Relaxed structures from a DFT study of interstitial C in HfZrO4 (Cmmm)

They can include metastable forms and reference structures, such as a clean host or a free molecule. Learned potentials proposed many of the starting structures, and made any amorphous part.

A periodic cell (CHf24O96Zr24, charge -2), relaxed in r2SCAN:
145
Lattice="-13.71 0 0 -6.855 -6.8707 9.7154 -6.855 6.8707 9.7154" pbc="T T T"
O -4.787 -0.001 0.035
Zr -10.257 -0.008 1.611
Zr -3.431 -0.012 1.586
O -15.787 -0.002 3.244
Hf -13.709 0.005 3.235
O -11.624 0.027 3.237
O -8.929 0.016 3.25
Hf -6.849 -0.005 3.243
O -4.772 -0.003 3.234
Zr -3.425 -0.005 4.848
O -10.291 -2.078 4.87
O -3.438 -2.117 4.864
O -13.715 -1.321 4.856
O -6.849 -1.331 4.857
Zr -10.282 0.06 4.867
O -13.71 1.322 4.865
O -6.84 1.314 4.857
O -17.133 2.103 4.861
O -10.261 2.152 4.906
Zr -13.666 3.437 4.86
Hf -10.294 -3.46 6.478
Hf -17.142 -3.449 6.478
O -15.064 -3.433 6.478
O -12.385 -3.409 6.477
O -8.209 -3.418 6.478
O -5.519 -3.444 6.477
O -15.792 -0.006 6.477
Hf -13.71 -0.003 6.477
O -11.634 0.011 6.477
O -8.928 0.003 6.477
Hf -6.852 -0.004 6.477
O -4.769 -0.007 6.477
Hf -17.114 3.433 6.477
O -15.037 3.423 6.477
O -8.183 3.436 6.477
O -5.491 3.399 6.478
O -12.346 3.456 6.477
Hf -10.234 3.723 6.477
O -10.261 2.152 8.048
O -6.84 -5.561 8.116
O -13.727 -5.543 8.102
O -17.151 -4.763 8.092
O -10.396 -4.695 8.145
Zr -6.864 -3.456 8.098
Zr -13.708 -3.437 8.101
O -17.148 -2.117 8.091
O -10.291 -2.078 8.085
O -13.714 -1.321 8.098
O -6.849 -1.331 8.097
Zr -17.134 -0.005 8.106
Zr -10.282 0.06 8.088
O -13.71 1.322 8.09
O -6.839 1.314 8.098
O -17.133 2.103 8.093
Zr -13.665 3.437 8.095
Zr -6.825 3.444 8.1
O -17.141 4.742 8.101
O -13.711 5.544 8.099
O -10.52 4.734 8.243
O -6.684 5.517 8.159
O -18.468 -6.85 9.74
O -19.235 -3.435 9.718
Hf -17.154 -3.434 9.719
O -15.072 -3.437 9.706
O -12.394 -3.404 9.738
Hf -10.309 -3.408 9.695
O -8.221 -3.435 9.697
Hf -20.558 -0.005 9.712
O -18.481 -0.003 9.721
O -15.787 -0.002 9.711
Hf -13.709 0.006 9.72
O -11.623 0.028 9.718
O -8.929 0.016 9.705
O -19.219 3.389 9.74
Hf -17.137 3.414 9.726
O -15.06 3.435 9.701
Hf -10.303 3.38 9.71
O -8.21 3.45 9.695
Hf -20.55 6.857 9.713
O -15.787 6.858 9.704
Hf -13.693 6.867 9.715
O -8.919 6.854 9.718
O -12.392 3.352 9.76
O -20.582 -5.553 11.334
O -13.735 -5.551 11.337
O -17.13 -4.775 11.3
O -10.267 -4.756 11.324
Zr -20.605 -3.446 11.331
Zr -13.744 -3.438 11.339
O -17.139 -2.126 11.327
O -20.582 -1.331 11.331
O -13.705 -1.329 11.324
Zr -10.257 -0.008 11.344
O -20.589 1.32 11.333
O -13.726 1.318 11.336
O -17.122 2.115 11.347
Zr -20.598 3.433 11.331
Zr -13.75 3.425 11.339
O -10.284 4.745 11.343
O -17.141 4.764 11.314
O -20.56 5.542 11.346
O -13.726 5.539 11.339
O -10.286 -2.106 11.357
Zr -17.141 -0.012 11.369
O -10.275 2.096 11.37
O -19.247 -3.519 12.91
O -12.364 -3.484 12.929
Hf -10.283 -3.456 12.944
O -18.497 -0.002 12.919
O -11.613 0.022 12.93
O -19.248 3.466 12.933
Hf -17.159 -3.491 12.961
O -21.915 -3.435 12.969
O -15.066 -3.42 12.976
O -22.642 -0.013 12.967
Hf -20.548 -0.003 12.955
O -15.773 -0.016 12.951
Hf -13.696 -0.014 12.957
O -21.927 3.434 12.964
O -15.076 3.435 12.972
O -12.38 3.435 12.952
Hf -10.3 3.437 12.952
Hf -17.164 3.463 12.975
O -17.376 -2.137 14.427
O -13.536 -1.354 14.511
O -17.249 2.176 14.526
Zr -13.681 -3.427 14.57
O -10.286 -2.128 14.569
O -20.566 -1.327 14.571
Zr -17.089 -0.003 14.62
Zr -10.312 -0.013 14.583
O -20.581 1.328 14.568
O -13.696 1.31 14.554
O -10.295 2.108 14.578
Zr -20.564 3.434 14.57
Zr -13.72 3.415 14.573
C -15.796 -0.8 16.19
O -22.657 -0.001 16.193
Hf -20.558 0.003 16.193
O -18.526 0.049 16.193
Hf -13.787 -0.031 16.193
O -11.627 -0.032 16.193
O -15.844 0.747 16.196
Zr -24.022 -0.012 17.803
Zr -17.089 -0.005 17.765

A periodic cell (CHf24O96Zr24, charge -1, atomic moments summing to 0.7 μB), relaxed in r2SCAN:
145
Lattice="-13.71 0 0 -6.855 -6.8707 9.7154 -6.855 6.8707 9.7154" pbc="T T T"
Zr -10.268 -0.001 1.621
Zr -3.406 -0.002 1.606
O -15.786 0.009 3.243
Hf -13.703 0.016 3.238
O -11.622 0.035 3.24
O -8.929 0.03 3.249
Hf -6.845 0.006 3.242
O -4.764 0.006 3.226
Zr -13.709 -3.424 4.855
O -10.286 -2.074 4.862
O -3.432 -2.105 4.863
O -13.714 -1.311 4.855
O -6.846 -1.319 4.857
Zr -3.427 0.006 4.855
Zr -10.278 0.068 4.869
O -13.708 1.333 4.865
O -6.832 1.325 4.857
O -17.133 2.115 4.862
O -10.265 2.164 4.91
Hf -17.138 -3.435 6.477
O -15.061 -3.426 6.477
O -12.38 -3.401 6.478
Hf -10.292 -3.415 6.477
O -8.207 -3.426 6.477
O -5.511 -3.429 6.477
O -15.791 0.005 6.477
Hf -13.709 0.007 6.477
O -11.63 0.015 6.477
O -8.927 0.011 6.477
Hf -6.851 0.005 6.477
O -4.768 0.003 6.477
Hf -17.113 3.446 6.477
O -15.035 3.44 6.477
O -8.182 3.426 6.477
O -5.489 3.429 6.477
O -12.343 3.477 6.478
Hf -10.236 3.696 6.477
O -10.265 2.164 8.044
O -13.724 -5.535 8.101
O -6.807 -5.548 8.114
O -17.146 -4.755 8.092
O -10.376 -4.708 8.125
Zr -13.71 -3.424 8.1
Zr -6.856 -3.442 8.096
O -17.142 -2.105 8.091
O -10.286 -2.074 8.092
O -13.714 -1.311 8.099
O -6.846 -1.319 8.097
Zr -17.137 0.006 8.099
Zr -10.278 0.068 8.085
O -13.708 1.333 8.089
O -6.832 1.324 8.098
O -17.133 2.115 8.092
Zr -13.67 3.446 8.096
Zr -6.827 3.447 8.099
O -17.132 4.757 8.102
O -13.705 5.559 8.1
O -10.485 4.757 8.238
O -6.714 5.537 8.157
Hf -20.555 -6.868 9.714
O -18.469 -6.851 9.737
Hf -13.714 -6.861 9.721
O -11.64 -6.849 9.74
O -19.229 -3.42 9.72
Hf -17.149 -3.423 9.714
O -15.067 -3.428 9.71
O -12.383 -3.405 9.732
Hf -10.3 -3.407 9.701
O -8.215 -3.433 9.697
Hf -20.555 0.005 9.712
O -18.474 0.006 9.728
O -15.786 0.009 9.712
Hf -13.703 0.016 9.716
O -11.622 0.036 9.714
O -8.929 0.029 9.705
O -19.214 3.408 9.737
Hf -17.134 3.427 9.722
O -15.057 3.448 9.703
Hf -10.296 3.389 9.717
O -8.206 3.454 9.695
O -12.384 3.376 9.753
O -20.584 -5.542 11.335
O -13.727 -5.539 11.337
O -17.132 -4.765 11.302
O -10.263 -4.751 11.324
Zr -20.595 -3.433 11.332
Zr -13.733 -3.425 11.338
O -17.131 -2.114 11.333
O -10.281 -2.101 11.347
O -20.576 -1.318 11.333
O -13.712 -1.314 11.326
Zr -17.116 -0.002 11.348
Zr -10.268 0 11.333
O -20.582 1.331 11.333
O -13.729 1.329 11.334
O -17.119 2.119 11.345
Zr -20.588 3.445 11.331
Zr -13.739 3.438 11.338
O -17.137 4.769 11.323
O -10.276 4.757 11.336
O -20.567 5.556 11.344
O -13.721 5.553 11.336
O -10.277 2.106 11.367
O -19.239 -3.496 12.916
O -12.36 -3.462 12.933
Hf -10.279 -3.443 12.948
Hf -20.569 0.01 12.949
O -18.495 0.021 12.929
O -11.614 0.02 12.932
O -19.238 3.467 12.938
O -12.374 3.451 12.949
Hf -17.152 -3.482 12.953
O -21.912 -3.423 12.967
O -15.061 -3.417 12.974
O -22.644 -0.001 12.959
O -15.79 0.001 12.99
Hf -13.701 0.004 12.956
O -21.922 3.443 12.96
O -15.07 3.438 12.972
Hf -10.294 3.448 12.955
Hf -17.155 3.463 12.969
O -17.343 -2.114 14.432
O -13.569 -1.333 14.514
O -17.233 2.163 14.545
Zr -20.525 -3.425 14.573
Zr -13.681 -3.424 14.571
O -10.278 -2.113 14.567
O -20.559 -1.312 14.57
Zr -17.191 0.014 14.577
Zr -10.298 0 14.568
O -20.578 1.335 14.568
O -13.66 1.324 14.556
O -10.291 2.116 14.577
Zr -13.711 3.43 14.574
C -15.748 -0.79 16.192
O -22.654 0.01 16.192
Hf -20.591 0.014 16.193
Hf -13.689 -0.011 16.193
O -11.604 -0.032 16.193
O -18.527 0.064 16.193
O -15.769 0.643 16.19
Zr -24.006 0 17.817
Zr -17.19 0.014 17.808
O -22.643 -0.001 19.426
O -15.79 0.002 19.395

A periodic cell (CHf24O96Zr24, charge +1, atomic moments summing to 0.7 μB), relaxed in r2SCAN:
145
Lattice="-13.71 0 0 -6.855 -6.8707 9.7154 -6.855 6.8707 9.7154" pbc="T T T"
Zr -3.498 0.004 1.643
Zr -10.157 0.085 1.692
O -15.753 0.068 3.192
Hf -13.672 -0.102 3.308
O -11.617 0.004 3.251
O -8.915 -0.019 3.32
Hf -6.843 -0.004 3.252
O -4.771 -0.011 3.269
O -13.696 1.301 4.838
Zr -13.68 3.415 4.837
Zr -6.865 -3.428 4.85
O -17.135 -2.108 4.866
O -10.306 -2.089 4.869
O -13.712 -1.324 4.857
O -6.85 -1.326 4.863
Zr -17.1 0.001 4.87
Zr -10.296 0.029 4.896
O -6.845 1.326 4.855
O -10.285 2.139 4.87
O -3.436 2.107 4.86
O -5.538 -3.458 6.489
Hf -17.156 -3.423 6.513
O -15.074 -3.437 6.474
O -12.383 -3.426 6.468
Hf -10.305 -3.417 6.471
O -8.224 -3.437 6.466
O -15.783 -0.009 6.487
Hf -13.709 0.027 6.516
O -11.638 0.015 6.501
O -8.937 0.014 6.489
Hf -6.853 -0.012 6.461
O -4.764 -0.013 6.468
Hf -17.12 3.407 6.486
O -15.043 3.427 6.454
O -12.364 3.425 6.472
Hf -10.263 3.445 6.497
O -8.187 3.416 6.471
O -5.485 3.427 6.51
O -6.893 5.506 7.995
O -13.728 -5.559 8.078
O -6.906 -5.582 8.115
O -17.173 -4.8 8.086
O -10.332 -4.748 8.095
Zr -6.903 -3.454 8.094
Zr -13.726 -3.433 8.11
O -17.15 -2.155 8.141
O -10.297 -2.108 8.109
O -13.707 -1.315 8.09
O -6.907 -1.322 8.081
Zr -17.146 -0.059 8.107
Zr -10.28 0.005 8.109
O -13.72 1.327 8.103
O -6.854 1.308 8.095
O -17.133 2.1 8.104
O -10.277 2.124 8.118
Zr -13.712 3.435 8.09
Zr -6.859 3.377 8.084
O -17.153 4.764 8.103
O -10.3 4.782 8.107
O -13.735 5.548 8.094
Hf -7.084 6.66 9.579
Hf -13.735 -6.868 9.715
O -11.673 -6.864 9.718
O -18.638 -6.838 9.673
O -15.826 -6.836 9.685
O -9.024 -6.845 9.714
O -8.23 -3.487 9.745
O -15.101 -3.414 9.656
Hf -10.347 -3.438 9.724
O -19.269 -3.232 9.683
O -18.502 0.009 9.71
O -15.803 0.001 9.722
Hf -13.722 -0.01 9.726
O -11.636 0.004 9.72
O -8.936 0.005 9.719
Hf -6.86 -0.003 9.689
Hf -17.147 3.426 9.729
O -15.064 3.438 9.706
O -12.377 3.447 9.716
O -19.233 3.463 9.717
Hf -10.302 3.45 9.73
O -8.206 3.495 9.708
Hf -17.228 -3.607 9.793
O -12.418 -3.439 9.754
C -18.74 -5.657 10.453
O -20.046 -5.548 10.976
O -13.742 -5.557 11.348
O -10.317 -4.766 11.331
Zr -13.875 -3.461 11.338
Zr -20.585 -3.302 11.316
O -17.205 -2.12 11.326
O -10.269 -2.111 11.338
O -20.594 -1.292 11.348
O -13.736 -1.332 11.317
Zr -17.161 -0.016 11.324
Zr -10.283 0.004 11.324
O -20.582 1.335 11.321
O -13.725 1.319 11.334
O -17.159 2.125 11.348
O -10.278 2.12 11.335
Zr -20.581 3.421 11.337
Zr -13.735 3.432 11.332
O -17.133 4.8 11.318
O -10.295 4.772 11.35
O -20.626 5.579 11.326
O -13.738 5.555 11.332
O -16.599 -4.66 11.513
O -21.898 -3.514 12.916
O -19.202 -3.478 12.904
O -12.377 -3.46 12.911
Hf -10.313 -3.442 12.947
O -15.807 -0.02 12.943
Hf -13.73 -0.03 12.93
O -11.648 -0.001 12.927
O -12.378 3.445 12.949
Hf -17.154 3.489 12.942
Hf -17.096 -3.361 13.001
O -22.658 0.011 12.956
Hf -20.579 0.036 12.969
O -18.503 0.011 12.952
O -21.92 3.439 12.957
Hf -10.299 3.43 12.971
O -19.241 3.472 12.952
O -15.072 3.455 12.954
O -15.02 -3.237 13.067
O -20.572 -1.335 14.546
Zr -10.333 0 14.531
O -13.737 1.332 14.533
Zr -13.638 -3.42 14.578
O -17.149 -2.071 14.629
O -10.299 -2.121 14.567
O -13.664 -1.299 14.584
Zr -17.131 0.039 14.556
O -20.581 1.32 14.583
O -17.158 2.139 14.559
O -10.305 2.109 14.579
Zr -20.584 3.402 14.588
Hf -13.725 0.055 16.14
O -22.659 -0.019 16.158
Hf -20.574 -0.026 16.191
O -18.514 0.013 16.165
O -15.819 0.036 16.201
O -11.64 0.014 16.188
Zr -23.938 -0.031 17.727
Zr -17.23 0.02 17.779

A periodic cell (CHf24O96Zr24, charge +3, atomic moments summing to 0.7 μB), relaxed in r2SCAN:
145
Lattice="-13.71 0 0 -6.855 -6.8707 9.7154 -6.855 6.8707 9.7154" pbc="T T T"
Zr -3.476 -0.015 1.646
Zr -10.175 -0.055 1.683
O -15.783 -0.001 3.224
O -11.605 -0.027 3.222
O -8.925 -0.031 3.249
Hf -6.83 0.022 3.231
Hf -13.691 -0.043 3.293
O -4.771 0.008 3.253
Zr -6.854 -3.407 4.843
O -3.436 -2.101 4.826
O -6.837 -1.329 4.837
O -3.418 2.109 4.842
O -10.279 -2.129 4.885
O -13.698 -1.332 4.877
Zr -17.104 -0.022 4.86
Zr -10.301 -0.019 4.891
O -13.717 1.315 4.868
O -6.872 1.317 4.871
O -10.261 2.086 4.876
Zr -13.73 3.434 4.865
Hf -17.139 -3.362 6.433
Hf -17.17 3.343 6.377
O -12.359 -3.461 6.484
Hf -10.277 -3.459 6.5
O -8.184 -3.473 6.48
O -5.505 -3.459 6.471
O -15.064 -3.426 6.477
Hf -6.845 -0.059 6.451
O -15.789 0.005 6.478
Hf -13.705 -0.002 6.498
O -11.624 -0.007 6.486
O -8.924 -0.028 6.472
O -4.761 0.011 6.468
O -12.373 3.423 6.473
Hf -10.29 3.43 6.483
O -5.514 3.377 6.473
O -15.103 3.503 6.508
O -8.183 3.498 6.528
O -13.76 -5.566 8.078
O -6.818 -5.617 8.128
O -10.265 -4.786 8.101
O -17.137 -4.69 8.092
Zr -13.711 -3.441 8.095
Zr -6.847 -3.447 8.1
O -17.144 -2.085 8.096
O -10.266 -2.13 8.101
O -6.835 -1.359 8.097
O -13.711 -1.328 8.099
Zr -17.13 0.01 8.1
Zr -10.267 -0.013 8.096
O -13.717 1.327 8.094
O -6.846 1.254 8.093
O -10.256 2.104 8.094
O -17.12 2.162 8.089
Zr -6.847 3.238 8.104
Zr -13.707 3.434 8.098
O -10.314 4.755 8.09
O -13.69 5.547 8.089
O -6.224 5.486 8.214
O -17.619 4.872 8.305
C -18.648 5.715 8.57
O -11.629 -6.866 9.707
O -12.362 -3.466 9.71
Hf -10.283 -3.453 9.705
O -8.186 -3.49 9.726
O -19.212 -3.449 9.722
Hf -17.133 -3.382 9.738
O -15.062 -3.439 9.718
Hf -20.546 -0.051 9.738
O -18.468 0.011 9.725
O -15.791 0.012 9.722
Hf -13.7 0.002 9.7
O -11.617 0.002 9.703
O -8.908 -0.022 9.698
O -12.372 3.434 9.717
Hf -10.292 3.438 9.701
O -15.089 3.463 9.697
O -8.187 3.501 9.671
O -18.531 6.529 9.667
O -15.801 6.844 9.688
O -8.955 6.816 9.709
Hf -13.689 6.859 9.706
Hf -7.011 -6.745 9.845
O -19.221 3.311 9.754
Hf -17.138 3.269 9.84
O -13.72 -5.558 11.327
O -17.169 -4.815 11.29
O -10.282 -4.772 11.335
Zr -13.704 -3.449 11.327
O -10.275 -2.117 11.313
O -20.527 -1.33 11.349
O -13.698 -1.334 11.313
Zr -17.129 -0.058 11.35
Zr -10.251 0.003 11.295
O -20.574 1.312 11.325
O -13.712 1.32 11.326
O -10.252 2.111 11.311
Zr -20.582 3.432 11.345
Zr -13.715 3.437 11.335
O -17.131 4.712 11.341
O -10.288 4.756 11.329
O -20.579 5.565 11.329
O -13.715 5.554 11.337
O -20.523 -5.541 11.369
Zr -20.554 -3.397 11.352
O -17.141 -2.142 11.366
O -17.125 2.06 11.411
O -15.061 -3.457 12.949
Hf -10.289 -3.41 12.908
O -22.619 -0.011 12.92
O -15.757 -0.038 12.947
Hf -13.686 -0.031 12.897
O -11.609 0.001 12.912
O -12.364 3.425 12.941
Hf -10.28 3.409 12.928
O -19.222 -3.461 12.974
Hf -17.146 -3.499 12.969
O -21.917 -3.431 12.95
O -12.37 -3.439 12.96
Hf -20.535 0.019 12.966
O -18.448 -0.015 12.98
O -21.911 3.436 12.961
O -19.222 3.438 12.954
Hf -17.141 3.428 13.016
O -15.057 3.438 12.958
Zr -10.275 0.001 14.495
O -13.699 1.33 14.533
Zr -13.732 -3.43 14.57
O -17.118 -2.144 14.56
O -10.31 -2.121 14.576
O -20.537 -1.33 14.56
O -13.656 -1.305 14.587
Zr -17.062 -0.036 14.563
O -20.544 1.316 14.577
O -23.962 2.126 14.57
O -17.104 2.083 14.594
Zr -20.564 3.414 14.583
O -22.584 -0.047 16.114
Hf -13.638 0.118 16.084
O -11.562 0.124 16.122
O -15.708 -0.068 16.243
Hf -20.483 -0.024 16.174
O -18.436 -0.01 16.169
Zr -23.765 0.235 17.673
Zr -17.156 -0.017 17.79

A periodic cell (CHf24O96Zr24, charge +2), relaxed in r2SCAN:
145
Lattice="-13.71 0 0 -6.855 -6.8707 9.7154 -6.855 6.8707 9.7154" pbc="T T T"
Zr -3.521 -0.003 1.549
Zr -10.328 0.002 1.595
O -4.937 -0.085 3.082
O -11.699 0.024 3.217
Hf -7.032 0.091 3.169
O -9.032 -0.016 3.265
Hf -13.7 0.053 3.261
O -15.9 0.424 3.431
C -16.721 0.773 4.411
O -16.802 2.035 4.709
O -13.773 -1.301 4.828
Zr -13.708 -3.418 4.858
O -16.963 -2.307 4.863
O -10.309 -2.092 4.852
O -6.645 -1.238 4.877
Zr -4.507 -0.83 4.931
Zr -10.42 0.014 4.885
O -13.704 1.349 4.881
O -6.882 1.333 4.852
O -10.302 2.113 4.863
O -5.454 -3.325 6.427
Hf -17.072 -3.614 6.529
O -15.031 -3.495 6.498
O -12.357 -3.411 6.466
Hf -10.285 -3.41 6.457
O -8.185 -3.387 6.46
Hf -13.823 -0.001 6.488
O -11.689 -0.006 6.502
O -9.034 0.006 6.46
O -15.053 3.433 6.486
Hf -10.28 3.44 6.471
O -8.187 3.437 6.475
O -5.479 3.373 6.467
O -12.359 3.464 6.477
O -15.806 -0.022 6.557
Hf -7.039 0.135 6.569
Hf -17.114 3.43 6.559
O -4.942 0.032 6.66
O -13.719 -5.542 8.101
O -6.856 -5.513 8.089
O -10.283 -4.758 8.061
Zr -13.677 -3.418 8.109
Zr -6.827 -3.375 8.089
O -17.124 -2.165 8.057
O -10.293 -2.108 8.09
O -13.711 -1.317 8.123
O -6.943 -1.281 8.094
Zr -17.082 -0.029 8.076
Zr -10.362 0.01 8.122
O -13.712 1.338 8.115
O -17.128 2.101 8.12
O -10.295 2.132 8.109
Zr -13.69 3.435 8.099
Zr -6.846 3.483 8.101
O -17.139 4.721 8.087
O -10.275 4.777 8.085
O -13.73 5.555 8.089
O -6.879 5.577 8.102
O -17.154 -4.814 8.157
O -6.942 1.376 8.151
O -8.981 -6.848 9.713
Hf -6.902 -6.83 9.727
Hf -10.26 -3.463 9.659
O -19.206 -3.391 9.7
Hf -17.121 -3.407 9.735
O -15.044 -3.417 9.719
O -12.346 -3.446 9.726
O -8.183 -3.43 9.693
Hf -20.569 0.009 9.747
O -18.505 -0.007 9.733
O -15.802 -0.005 9.742
Hf -13.729 0.027 9.724
O -11.653 0.001 9.739
O -8.964 0.003 9.708
O -15.044 3.441 9.73
O -19.212 3.465 9.721
O -12.349 3.497 9.735
Hf -10.264 3.481 9.697
O -8.193 3.477 9.712
O -18.531 6.834 9.721
O -15.836 6.853 9.709
O -11.657 6.865 9.717
Hf -17.122 3.403 9.755
O -20.6 -5.521 11.337
O -13.779 -5.525 11.302
O -17.144 -4.762 11.332
O -10.292 -4.752 11.329
Zr -20.546 -3.406 11.327
Zr -13.7 -3.404 11.331
O -17.134 -2.113 11.349
O -10.266 -2.102 11.268
O -20.572 -1.301 11.343
O -13.715 -1.311 11.344
Zr -17.172 -0.002 11.325
Zr -10.272 0.006 11.32
O -20.586 1.346 11.343
O -10.29 2.097 11.279
Zr -20.559 3.459 11.332
Zr -13.693 3.477 11.339
O -17.148 4.763 11.336
O -13.811 5.574 11.327
O -13.702 1.354 11.36
O -17.135 2.115 11.357
O -10.219 4.768 11.396
O -20.693 5.596 11.381
Hf -10.254 -3.324 12.839
O -21.892 -3.347 12.922
Hf -13.724 0 12.945
O -11.632 -0.039 12.946
Hf -10.233 3.282 12.921
O -21.896 3.365 12.946
O -12.328 -3.46 12.96
O -19.212 -3.437 12.954
Hf -17.13 -3.439 12.96
O -15.041 -3.445 12.957
O -22.664 -0.03 12.957
Hf -20.579 0.021 12.966
O -18.5 0.007 12.958
O -15.798 0.007 12.956
O -19.217 3.47 12.954
Hf -17.142 3.454 12.96
O -15.043 3.492 12.973
O -12.319 3.535 12.994
Zr -20.563 -3.41 14.57
Zr -13.696 -3.409 14.571
O -10.301 -2.205 14.584
O -17.129 -2.109 14.57
O -20.576 -1.303 14.579
O -13.708 -1.31 14.582
Zr -10.308 -0.083 14.571
Zr -17.151 0.005 14.552
O -20.573 1.338 14.576
O -13.691 1.341 14.576
O -10.299 2.01 14.57
O -17.125 2.128 14.569
Zr -13.735 3.386 14.573
O -22.674 -0.018 16.203
Hf -20.584 0.018 16.188
O -18.498 0.007 16.183
O -15.799 0.013 16.183
Hf -13.726 0.013 16.207
O -11.646 -0.028 16.195
Zr -24.028 -0.037 17.811
Zr -17.146 0.007 17.762
Hf -20.624 -0.007 19.398

A periodic cell (CHf24O96Zr24, charge +2), relaxed in r2SCAN:
145
Lattice="-13.71 0 0 -6.855 -6.8707 9.7154 -6.855 6.8707 9.7154" pbc="T T T"
O -2.077 -0.034 0.052
Zr -10.266 0.041 1.585
Zr -3.45 -0.028 1.647
O -11.612 -0.07 3.218
O -8.946 -0.067 3.224
O -15.789 -0.021 3.242
Hf -13.708 -0.025 3.234
Hf -6.862 0.007 3.233
O -4.785 -0.006 3.245
O -17.128 -2.124 4.849
Zr -3.436 -0.01 4.842
O -6.875 1.326 4.849
O -10.281 2.02 4.845
O -3.421 2.106 4.839
Zr -6.796 -3.383 4.85
O -10.274 -2.217 4.867
O -13.69 -1.339 4.862
O -6.823 -1.3 4.869
Zr -10.279 -0.062 4.853
O -13.684 1.306 4.854
Zr -13.691 3.409 4.856
Hf -17.132 3.449 6.43
O -12.317 -3.476 6.478
Hf -17.114 -3.439 6.47
O -15.028 -3.438 6.463
O -8.193 -3.433 6.456
O -5.49 -3.423 6.485
O -15.784 -0.014 6.454
Hf -13.71 -0.012 6.478
O -11.629 -0.048 6.478
O -8.955 -0.043 6.49
Hf -6.86 0.014 6.48
O -4.773 0 6.475
Hf -10.258 3.277 6.528
O -15.041 3.448 6.453
O -12.336 3.399 6.477
O -8.199 3.388 6.471
O -5.509 3.45 6.456
Hf -10.254 -3.388 6.582
Zr -17.11 0.004 8.04
O -17.121 2.104 8.027
O -17.137 4.775 8.034
O -6.925 -5.562 8.082
O -13.732 -5.537 8.094
O -10.243 -4.787 8.111
O -17.136 -4.739 8.103
Zr -13.703 -3.433 8.097
Zr -6.849 -3.445 8.092
O -17.113 -2.097 8.078
O -10.279 -2.14 8.134
O -13.722 -1.319 8.113
O -6.871 -1.328 8.091
Zr -10.323 -0.029 8.105
O -13.727 1.312 8.101
O -6.863 1.316 8.105
O -10.275 2.051 8.147
Zr -13.702 3.44 8.087
Zr -6.846 3.435 8.09
O -10.265 4.695 8.086
O -13.76 5.547 8.106
O -6.88 5.546 8.092
Hf -17.115 3.422 9.611
O -18.498 -6.853 9.707
Hf -13.715 -6.855 9.713
O -15.803 -6.842 9.684
O -19.208 -3.42 9.711
Hf -17.127 -3.379 9.694
O -15.05 -3.413 9.709
O -12.358 -3.432 9.725
O -8.196 -3.444 9.72
O -18.507 -0.019 9.679
O -15.839 0.005 9.741
Hf -13.75 0.012 9.729
O -11.658 -0.026 9.746
O -8.954 -0.025 9.713
Hf -6.898 -0.019 9.701
O -19.207 3.442 9.683
O -15.036 3.42 9.701
O -12.342 3.431 9.697
Hf -10.261 3.434 9.738
O -8.181 3.416 9.729
Hf -20.564 6.859 9.721
O -11.625 6.859 9.721
Hf -10.276 -3.488 9.764
Zr -17.291 0.05 11.242
O -17.193 2.137 11.214
O -17.097 4.81 11.158
O -20.555 -5.559 11.341
O -13.731 -5.534 11.34
O -17.133 -4.753 11.285
Zr -20.559 -3.447 11.332
Zr -13.714 -3.421 11.337
O -10.275 -2.124 11.336
O -20.566 -1.326 11.337
Zr -10.261 -0.014 11.32
O -20.536 1.3 11.338
O -10.26 2.087 11.342
Zr -20.519 3.419 11.321
Zr -13.669 3.47 11.315
O -10.277 4.738 11.348
O -20.547 5.53 11.331
O -13.674 5.57 11.313
O -10.276 -4.781 11.356
O -17.1 -2.076 11.388
O -13.816 -1.283 11.4
O -13.771 1.34 11.359
Hf -17.087 3.656 12.78
O -19.2 -3.459 12.947
Hf -17.129 -3.534 12.916
O -15.062 -3.48 12.948
O -12.361 -3.416 12.947
O -11.642 0.021 12.944
O -12.329 3.397 12.944
O -14.99 3.658 12.923
O -21.895 -3.418 12.963
Hf -10.274 -3.439 12.955
O -18.497 -0.052 12.972
O -22.658 -0.019 12.974
Hf -20.605 -0.012 12.956
Hf -13.604 0.056 12.968
O -21.866 3.409 12.952
O -19.144 3.42 12.955
Hf -10.239 3.413 12.958
O -15.989 0.523 13.26
C -16.439 1.72 13.63
O -10.29 -2.1 14.547
O -13.785 -1.301 14.518
Zr -13.714 -3.438 14.565
O -17.101 -2.283 14.583
O -20.438 -1.317 14.598
Zr -10.317 0.003 14.597
O -20.532 1.305 14.585
O -13.738 1.351 14.585
O -23.98 2.102 14.578
Zr -20.52 3.428 14.568
Zr -17.501 -0.391 14.749
O -16.983 1.76 14.818
O -15.879 -0.18 16.17
O -22.691 0.006 16.183
Hf -20.66 0.006 16.224
Hf -13.803 -0.015 16.183
O -11.683 -0.003 16.177
O -18.567 -0.06 16.36
Zr -24.046 0.015 17.81
Zr -17.068 -0.039 17.878
